Na2HgGeS4 (I-42m)

Na2HgGeS4 was modelled from Ag2HgGeS4 (I-42m) by replacing Ag by Na.

Method
r2SCAN: meta-GGA DFT (VASP), gave the structure
G0W0@HSE06: many-body GW (VASP), at the r2SCAN geometry
PBEsol: plane-wave DFT (GPAW), relaxed for itself

Computing times, on virtual CPUs of a shared AMD EPYC server
Method | k-points | One run
r2SCAN (VASP) | 6×6×6 | not given
r2SCAN (GPAW) | 6×6×6 | 4.7 min on 8 CPUs
PBEsol (GPAW) | 6×6×6 | 3.8 min on 2 CPUs
HSE06 (VASP) | 3×3×3 | not given
G0W0@HSE06 (VASP) | 3×3×3 | not given
evGW@r2SCAN (VASP) | 3×3×3 | not given
One run is the wall time to compute the 8-atom cell from scratch, at fixed geometry with those k-points, plus any analysis of its bands, orbitals and charges, which differs between methods. Semilocal runs correct the energies, forces and stresses of HSE06 (VASP) for a coarse k-mesh, and a single run's time leaves them out.

The G0W0@HSE06 k-mesh misses a band edge, which was reached by a step of 0.17 eV along the r2SCAN bands. Spin-orbit coupling is left out of the properties listed below, though the crystal holds Hg. The formation energy's elemental references include the S8 molecule.

Structure
{"space_group": "I-42m (No. 121)", "abc_angstrom": [5.602, 5.602, 12.815], "angles": [90, 90, 90], "sites": [["S", "8i", 0.2789, 0.2789, 0.1067], ["Ge", "2b", 0, 0, 0.5], ["Na", "4d", 0, 0.5, 0.25], ["Hg", "2a", 0, 0, 0]]}

Properties
Property | r2SCAN | G0W0@HSE06 | PBEsol
Band gap (eV) | 1.55 | 3.01 | 1.15
Formation energy (eV/atom) | −0.765 | n/a | −0.661
Volume per atom (Å³) | 25.13 | n/a | 24.98
Bulk modulus (GPa) | n/a | n/a | 39
Harmonic-mean electron mass (m_e) | 0.237 | n/a | 0.216
Harmonic-mean hole mass (m_e) | 1.50 | n/a | 1.43

In r2SCAN the gap is indirect; the valence edge is mainly S p; the conduction edge is mainly Hg s and S s. evGW@r2SCAN tends to overestimate gaps. The self-consistent evGW@r2SCAN in the program VASP gives a band gap of 3.14 eV.

Stability
At 0 K, PBEsol finds no imaginary vibration at the zone centre, though the machine-learned potential PET-OMAD-S+D3(BJ) finds it unstable against strain.